Relaxed structures: MnCo7

In MnCo7, every Mn atom was replaced by Fe, Cu, Ru or W. Each began in the structure of MnCo7, and the atoms and the lattice relaxed within its symmetry.

CuCo7 (P4/mmm), spin-polarized, relaxed in PBEsol (GPAW):
{"group": "P4/mmm", "cell": {"a": 3.497, "c": 6.942}, "sites": [["Co", "1a", 0, 0, 0], ["Co", "1c", 0.5, 0.5, 0], ["Co", "1d", 0.5, 0.5, 0.5], ["Co", "4i", 0, 0.5, 0.2469], ["Cu", "1b", 0, 0, 0.5]]}
